Relaxed structures: WCo3

In WCo3, one Co atom in 18 was replaced by Cu or Pd. All runs used one cell of 24 atoms, in which the atoms and the lattice relaxed.

Cu substituting for Co in WCo3 (P63/mmc), 1 in 18, spin-polarized, relaxed in PBEsol:
24
Lattice="-5.0704 0 -4.0529 2.5352 4.3617 -4.0528 2.5352 -4.3617 -4.0528" pbc="T T T"
Co -1.235 -0.719 -9.131
Co 1.234 -0.715 -9.135
Co 0.004 1.407 -9.112
Co -1.314 -3.642 -7.099
W -2.569 -1.439 -7.088
Cu 0 -1.402 -7.092
W 2.569 -1.439 -7.097
Co -1.238 0.719 -7.098
Co 1.238 0.719 -7.087
Co 3.85 0.713 -7.095
Co -2.534 2.947 -7.094
W 0 2.927 -7.092
Co 2.535 -2.943 -5.066
Co -3.845 -0.706 -5.062
Co -1.234 -0.715 -5.05
Co 1.235 -0.719 -5.054
W -2.534 1.423 -5.105
Co -0.004 1.407 -5.072
W 2.535 1.443 -5.066
Co 1.309 3.655 -5.07
W -0.002 -2.939 -5.027
Co -0.002 -1.414 -3.038
Co -1.221 0.72 -3.033
Co 1.22 0.713 -3.038

Cu substituting for Co in WCo3 (P63/mmc), 1 in 18, spin-polarized, relaxed in r2SCAN (doubtful):
24
Lattice="-5.0637 0 -4.1312 2.5315 4.3734 -4.1308 2.5315 -4.3734 -4.1308" pbc="T T T"
Co -1.232 -0.709 -9.298
Co 1.237 -0.713 -9.297
Co 0.005 1.435 -9.296
Co -1.291 -3.659 -7.225
W -2.581 -1.459 -7.228
W 2.58 -1.459 -7.23
Cu 0 -1.419 -7.229
Co -1.25 0.71 -7.236
Co 1.249 0.71 -7.222
Co 3.829 0.706 -7.219
Co -2.525 2.945 -7.238
W 0 2.918 -7.229
Co 2.531 -2.937 -5.164
Co -3.831 -0.704 -5.164
Co -1.238 -0.713 -5.161
Co 1.231 -0.709 -5.16
W -2.535 1.433 -5.21
Co -0.005 1.435 -5.163
W 2.531 1.466 -5.164
Co 1.298 3.669 -5.163
W 0.003 -2.94 -5.118
Co -0.008 -1.429 -3.09
Co -1.241 0.715 -3.103
Co 1.234 0.706 -3.108

Pd substituting for Co in WCo3 (P63/mmc), 1 in 18, spin-polarized, relaxed in PBEsol:
24
Lattice="-5.0945 0 -4.0696 2.5471 4.3813 -4.0694 2.5471 -4.3813 -4.0694" pbc="T T T"
Co -1.256 -0.704 -9.189
Co 1.261 -0.706 -9.192
Co 0.004 1.419 -9.159
Co -1.323 -3.682 -7.129
W -2.615 -1.452 -7.115
W 2.614 -1.452 -7.128
Pd 0 -1.417 -7.122
Co -1.259 0.739 -7.131
Co 1.259 0.739 -7.112
Co 3.87 0.715 -7.12
W 0 2.93 -7.122
Co -2.54 2.961 -7.127
Co 2.547 -2.955 -5.087
Co -3.867 -0.71 -5.085
Co -1.262 -0.706 -5.052
Co 1.255 -0.704 -5.054
W -2.55 1.413 -5.143
Co -0.005 1.419 -5.085
W 2.547 1.454 -5.087
Co 1.319 3.671 -5.089
W 0.002 -2.969 -5.031
Co 1.224 0.715 -3.054
Co -0.007 -1.42 -3.047
Co -1.224 0.7 -3.045

Pd substituting for Co in WCo3 (P63/mmc), 1 in 18, spin-polarized, relaxed in r2SCAN (doubtful):
24
Lattice="-5.0939 0 -4.1495 2.5468 4.3895 -4.1493 2.5468 -4.3895 -4.1493" pbc="T T T"
Co -1.259 -0.704 -9.366
Co 1.269 -0.712 -9.366
Co 0.004 1.438 -9.341
Co -1.31 -3.689 -7.261
W -2.623 -1.459 -7.255
W 2.623 -1.459 -7.268
Pd 0 -1.427 -7.261
Co -1.272 0.74 -7.271
Co 1.272 0.74 -7.252
Co 3.855 0.716 -7.254
W 0 2.926 -7.261
Co -2.538 2.954 -7.268
Co 2.547 -2.95 -5.187
Co -3.856 -0.712 -5.187
Co -1.27 -0.712 -5.157
Co 1.259 -0.704 -5.157
W -2.555 1.418 -5.247
Co -0.005 1.438 -5.181
W 2.547 1.47 -5.187
Co 1.309 3.678 -5.186
W 0.008 -2.971 -5.127
Co -0.009 -1.436 -3.105
Co -1.237 0.7 -3.112
Co 1.238 0.716 -3.12
